Relaxed structures: In2GaAlSb4

Biaxial strain was applied to In2GaAlSb4 in the (100) plane. Positive strain is tensile. Indices refer to the conventional cell of the ordered crystal (Pm). The atoms and the rest of the lattice relaxed, so that the only stress is the imposed one.

In2GaAlSb4 (Pm), -1.6% biaxial strain in the (100) plane, relaxed in PBEsol (VASP):
{"group": "Pm", "cell": {"a": 6.409, "b": 4.405, "c": 8.82, "beta": 90.04}, "sites": [["Al", "1b", 0.4997, 0.5, 0.7427], ["Ga", "1a", 0.9989, 0, 0.506], ["In", "1a", 0.0001, 0, 0.9927], ["In", "1b", 0.4995, 0.5, 0.2589], ["Sb", "1a", 0.7367, 0, 0.7377], ["Sb", "1a", 0.7658, 0, 0.2603], ["Sb", "1b", 0.2327, 0.5, 0.511], ["Sb", "1b", 0.2667, 0.5, 0.9906]]}

In2GaAlSb4 (Pm), -0.8% biaxial strain in the (100) plane, relaxed in PBEsol (VASP):
{"group": "Pm", "cell": {"a": 6.358, "b": 4.441, "c": 8.892, "beta": 90.04}, "sites": [["Al", "1b", 0.4995, 0.5, 0.7429], ["Ga", "1a", 0.9987, 0, 0.5059], ["In", "1a", 0.0002, 0, 0.9927], ["In", "1b", 0.4997, 0.5, 0.2588], ["Sb", "1a", 0.7365, 0, 0.7378], ["Sb", "1a", 0.7659, 0, 0.2602], ["Sb", "1b", 0.2328, 0.5, 0.5109], ["Sb", "1b", 0.2667, 0.5, 0.9908]]}

In2GaAlSb4 (Pm), +0.8% biaxial strain in the (100) plane, relaxed in PBEsol (VASP):
{"group": "Pm", "cell": {"a": 6.256, "b": 4.512, "c": 9.036, "beta": 90.05}, "sites": [["Al", "1b", 0.4993, 0.5, 0.7433], ["Ga", "1a", 0.9986, 0, 0.5057], ["In", "1a", 0.0003, 0, 0.9929], ["In", "1b", 0.4999, 0.5, 0.2585], ["Sb", "1a", 0.7361, 0, 0.7379], ["Sb", "1a", 0.766, 0, 0.2601], ["Sb", "1b", 0.233, 0.5, 0.5106], ["Sb", "1b", 0.2669, 0.5, 0.991]]}

In2GaAlSb4 (Pm), +1.6% biaxial strain in the (100) plane, relaxed in PBEsol (VASP):
{"group": "Pm", "cell": {"a": 6.206, "b": 4.548, "c": 9.107, "beta": 90.05}, "sites": [["Al", "1b", 0.4991, 0.5, 0.7435], ["Ga", "1a", 0.9986, 0, 0.5057], ["In", "1a", 0.0003, 0, 0.993], ["In", "1b", 0.5001, 0.5, 0.2583], ["Sb", "1a", 0.736, 0, 0.738], ["Sb", "1a", 0.7661, 0, 0.26], ["Sb", "1b", 0.233, 0.5, 0.5104], ["Sb", "1b", 0.2668, 0.5, 0.9911]]}

In2GaAlSb4 (Pm), +1.6% biaxial strain in the (100) plane, other dimensions held, relaxed in PBEsol (VASP):
{"group": "Pm", "cell": {"a": 6.307, "b": 4.548, "c": 9.107, "beta": 90.05}, "sites": [["Al", "1b", 0.4988, 0.5, 0.7433], ["Ga", "1a", 0.9983, 0, 0.5058], ["In", "1a", 0.0005, 0, 0.993], ["In", "1b", 0.5002, 0.5, 0.2583], ["Sb", "1a", 0.7363, 0, 0.7382], ["Sb", "1a", 0.7659, 0, 0.2601], ["Sb", "1b", 0.2333, 0.5, 0.5103], ["Sb", "1b", 0.2666, 0.5, 0.991]]}
